Relaxed structures: Ga4AsPSb2

In Ga4AsPSb2, one P atom in 4 was replaced by Si, S or Se. All runs used one cell of 32 atoms, in which the atoms and the lattice relaxed.

Ga4AsPSb2 (Pm), relaxed in r2SCAN:
{"group": "Pm", "cell": {"a": 6.793, "b": 4.116, "c": 7.137, "beta": 90.01}, "sites": [["As", "1a", 0.3732, 0, 0.3415], ["Ga", "1a", 0.009, 0, 0.3539], ["Ga", "1a", 0.5239, 0, 0.6537], ["Ga", "1b", 0.4848, 0.5, 0.1813], ["Ga", "1b", 0.9851, 0.5, 0.8115], ["P", "1a", 0.8756, 0, 0.6617], ["Sb", "1b", 0.3749, 0.5, 0.8279], ["Sb", "1b", 0.8731, 0.5, 0.1685]]}

Si substituting for P in Ga4AsPSb2 (Pm), 1 in 4, relaxed in r2SCAN:
32
Lattice="0 7.1667 6.8317 0 -7.1647 6.8296 8.1753 0.001 6.8307" pbc="T T T"
Ga 0 2.518 3.238
Ga 2.052 -1.274 3.494
As 0 -2.427 4.254
Sb 2.031 1.236 4.31
Ga 0 -2.566 6.719
Ga 4.068 -2.568 6.757
Ga 0 4.631 6.8
Ga 6.138 1.352 6.932
Ga 2.051 1.351 6.953
Si 0 -4.738 7.685
Sb 2.025 -1.197 7.697
Sb 6.097 -1.202 7.691
P 0 2.429 7.698
P 4.092 2.417 7.681
Sb 2.078 5.964 7.692
Ga 4.073 -4.676 10.062
Ga 0 2.494 10.087
Ga 4.102 2.49 10.063
Ga 2.032 -1.297 10.336
Ga 6.123 -1.273 10.325
Sb 6.112 -5.945 11.107
As 4.089 -2.455 11.112
Sb 2.064 1.22 11.108
Sb 6.144 1.237 11.141
As 4.086 4.71 11.113
As 0 -2.451 11.163
Ga 4.107 -2.567 13.588
Ga 2.037 1.353 13.762
Ga 6.124 1.352 13.784
Sb 6.15 -1.196 14.528
P 4.083 2.418 14.511
Ga 6.143 -1.296 17.167

Si substituting for P in Ga4AsPSb2 (Pm), 1 in 4, relaxed in PBE:
32
Lattice="0 7.257 6.9117 0 -7.2554 6.9101 8.2754 0.0008 6.9109" pbc="T T T"
Ga 0 2.551 3.271
Ga 2.078 -1.288 3.535
As 0 -2.459 4.303
Sb 2.054 1.253 4.359
Ga 0 -2.602 6.799
Ga 4.118 -2.603 6.842
Ga 0 4.686 6.888
Ga 2.077 1.369 7.036
Ga 6.215 1.373 7.015
Si 0 -4.797 7.775
Sb 2.048 -1.212 7.787
Sb 6.171 -1.215 7.78
P 4.143 2.446 7.769
P 0 2.457 7.788
Sb 2.104 6.042 7.78
Ga 4.122 -4.737 10.177
Ga 0 2.522 10.202
Ga 4.153 2.519 10.178
Ga 6.197 -1.287 10.446
Ga 2.057 -1.312 10.46
Sb 6.186 -6.019 11.237
As 4.139 -2.489 11.243
Sb 2.09 1.237 11.238
As 4.137 4.767 11.244
As 0 -2.485 11.298
Sb 6.221 1.254 11.27
Ga 4.158 -2.602 13.752
Ga 2.061 1.374 13.926
Ga 6.199 1.37 13.947
Sb 6.228 -1.212 14.698
P 4.132 2.446 14.68
Ga 6.219 -1.311 17.371

S substituting for P in Ga4AsPSb2 (Pm), 1 in 4, relaxed in r2SCAN:
32
Lattice="0 7.1138 6.7696 0 -7.1026 6.7577 8.3734 0.0056 6.7637" pbc="T T T"
Ga 0 2.459 3.286
Ga 2.094 -1.3 3.494
As 0 -2.426 4.234
Sb 2.109 1.235 4.204
Ga 0 -2.457 6.699
Ga 4.205 -2.513 6.697
Ga 0 4.597 6.697
Ga 6.159 1.345 6.88
Ga 2.061 1.355 6.866
S 0 -4.709 7.605
Sb 2.111 -1.216 7.611
Sb 6.289 -1.208 7.619
P 0 2.395 7.601
P 4.128 2.401 7.608
Sb 2.084 5.9 7.625
Ga 4.204 -4.635 9.984
Ga 0 2.455 9.989
Ga 4.169 2.473 9.99
Ga 2.102 -1.279 10.251
Ga 6.279 -1.294 10.258
Sb 6.281 -5.861 10.99
As 0 -2.388 10.976
As 4.185 -2.404 10.993
Sb 2.092 1.248 10.996
Sb 6.264 1.241 10.967
As 4.188 4.705 10.999
Ga 4.168 -2.507 13.46
Ga 2.214 1.351 13.643
Ga 6.313 1.361 13.63
Sb 6.262 -1.21 14.375
P 4.246 2.406 14.372
Ga 6.271 -1.274 17.015

S substituting for P in Ga4AsPSb2 (Pm), 1 in 4, relaxed in PBE:
32
Lattice="0 7.2172 6.8481 0 -7.2068 6.8371 8.4759 0.0052 6.8426" pbc="T T T"
Ga 0 2.493 3.326
Ga 2.119 -1.318 3.541
Sb 2.137 1.253 4.25
As 0 -2.466 4.283
Ga 4.255 -2.553 6.78
Ga 0 -2.49 6.784
Ga 0 4.66 6.779
Ga 2.087 1.378 6.947
Ga 6.238 1.361 6.96
S 0 -4.774 7.695
Sb 2.14 -1.228 7.699
Sb 6.366 -1.229 7.708
P 0 2.43 7.686
P 4.181 2.436 7.694
Sb 2.11 5.983 7.714
Ga 4.256 -4.704 10.096
Ga 0 2.491 10.1
Ga 4.22 2.509 10.101
Ga 2.129 -1.297 10.375
Ga 6.357 -1.313 10.383
Sb 6.359 -5.946 11.111
As 0 -2.425 11.104
As 4.237 -2.443 11.121
Sb 2.117 1.266 11.116
Sb 6.338 1.258 11.092
As 4.239 4.769 11.127
Ga 4.221 -2.548 13.623
Ga 2.238 1.366 13.802
Ga 6.388 1.383 13.79
Sb 6.336 -1.222 14.542
P 4.295 2.441 14.537
Ga 6.347 -1.292 17.218

Se substituting for P in Ga4AsPSb2 (Pm), 1 in 4, relaxed in r2SCAN:
32
Lattice="0 7.1294 6.7891 0 -7.1226 6.782 8.3928 0.0034 6.7855" pbc="T T T"
Ga 0 2.461 3.388
Ga 2.106 -1.298 3.499
As 0 -2.415 4.222
Sb 2.125 1.232 4.244
Ga 4.203 -2.528 6.71
Ga 0 -2.385 6.681
Ga 0 4.618 6.734
Ga 6.113 1.304 6.864
Ga 2.071 1.365 6.906
Se 0 -4.74 7.624
Sb 2.123 -1.207 7.638
Sb 6.284 -1.227 7.642
P 0 2.406 7.634
P 4.138 2.408 7.632
Sb 2.109 5.899 7.646
Ga 4.203 -4.651 10.013
Ga 0 2.46 10.032
Ga 4.189 2.475 10.016
Ga 2.107 -1.297 10.284
Ga 6.287 -1.295 10.284
Sb 6.284 -5.887 11.005
As 0 -2.387 11.038
As 4.197 -2.417 11.024
Sb 2.109 1.239 11.009
Sb 6.268 1.236 11.03
As 4.195 4.709 11.028
Ga 4.19 -2.525 13.496
Ga 2.28 1.307 13.65
Ga 6.322 1.369 13.692
Sb 6.27 -1.204 14.424
P 4.255 2.411 14.418
Ga 6.286 -1.294 17.069

Se substituting for P in Ga4AsPSb2 (Pm), 1 in 4, relaxed in PBE:
32
Lattice="0 7.2373 6.8703 0 -7.228 6.8604 8.495 0.0047 6.8654" pbc="T T T"
Ga 0 2.5 3.432
Ga 2.131 -1.312 3.544
As 0 -2.453 4.269
Sb 2.153 1.253 4.293
Ga 4.253 -2.57 6.793
Ga 0 -2.417 6.765
Ga 0 4.684 6.82
Ga 6.188 1.321 6.946
Ga 2.097 1.389 6.991
Se 0 -4.807 7.712
Sb 2.152 -1.219 7.725
Sb 6.359 -1.247 7.732
P 0 2.445 7.722
P 4.188 2.445 7.72
Sb 2.136 5.986 7.737
Ga 4.255 -4.718 10.125
Ga 0 2.5 10.146
Ga 4.24 2.515 10.13
Ga 2.133 -1.311 10.406
Ga 6.364 -1.308 10.409
Sb 6.361 -5.972 11.127
Sb 2.134 1.26 11.132
As 4.249 -2.454 11.152
As 0 -2.421 11.169
Sb 6.342 1.257 11.158
As 4.246 4.779 11.157
Ga 4.242 -2.565 13.658
Ga 2.307 1.326 13.812
Ga 6.398 1.393 13.856
Sb 6.343 -1.215 14.591
P 4.307 2.449 14.586
Ga 6.362 -1.307 17.271
